Relaxed structures: InGa2B2P5

Biaxial strain was applied to InGa2B2P5 in the (001) plane. Positive strain is tensile. Indices refer to the conventional cell of the ordered crystal (I-4m2). The atoms and the rest of the lattice relaxed, so that the only stress is the imposed one.

InGa2B2P5 (I-4m2), -1% biaxial strain in the (001) plane, relaxed in PBEsol (Quantum ESPRESSO):
{"group": "I-4m2", "cell": {"a": 3.542, "c": 27.04}, "sites": [["B", "4e", 0, 0, 0.1025], ["Ga", "4e", 0, 0, 0.3035], ["In", "2b", 0, 0, 0.5], ["P", "2c", 0, 0.5, 0.25], ["P", "4f", 0, 0.5, 0.0639], ["P", "4f", 0, 0.5, 0.6419]]}

InGa2B2P5 (I-4m2), -0.5% biaxial strain in the (001) plane, relaxed in PBEsol (Quantum ESPRESSO):
{"group": "I-4m2", "cell": {"a": 3.56, "c": 26.938}, "sites": [["B", "4e", 0, 0, 0.1025], ["Ga", "4e", 0, 0, 0.3035], ["In", "2b", 0, 0, 0.5], ["P", "2c", 0, 0.5, 0.25], ["P", "4f", 0, 0.5, 0.0639], ["P", "4f", 0, 0.5, 0.642]]}

InGa2B2P5 (I-4m2), +0.5% biaxial strain in the (001) plane, relaxed in PBEsol (Quantum ESPRESSO):
{"group": "I-4m2", "cell": {"a": 3.595, "c": 26.761}, "sites": [["B", "4e", 0, 0, 0.1025], ["Ga", "4e", 0, 0, 0.3035], ["In", "2b", 0, 0, 0.5], ["P", "2c", 0, 0.5, 0.25], ["P", "4f", 0, 0.5, 0.0638], ["P", "4f", 0, 0.5, 0.642]]}

InGa2B2P5 (I-4m2), +1% biaxial strain in the (001) plane, relaxed in PBEsol (Quantum ESPRESSO):
{"group": "I-4m2", "cell": {"a": 3.613, "c": 26.645}, "sites": [["B", "4e", 0, 0, 0.1026], ["Ga", "4e", 0, 0, 0.3035], ["In", "2b", 0, 0, 0.5], ["P", "2c", 0, 0.5, 0.25], ["P", "4f", 0, 0.5, 0.0638], ["P", "4f", 0, 0.5, 0.6421]]}

InGa2B2P5 (I-4m2), +1% biaxial strain in the (001) plane, other dimensions held, relaxed in PBEsol (Quantum ESPRESSO):
{"group": "I-4m2", "cell": {"a": 3.613, "c": 26.845}, "sites": [["B", "4e", 0, 0, 0.1025], ["Ga", "4e", 0, 0, 0.3035], ["In", "2b", 0, 0, 0.5], ["P", "2c", 0, 0.5, 0.25], ["P", "4f", 0, 0.5, 0.0638], ["P", "4f", 0, 0.5, 0.6421]]}
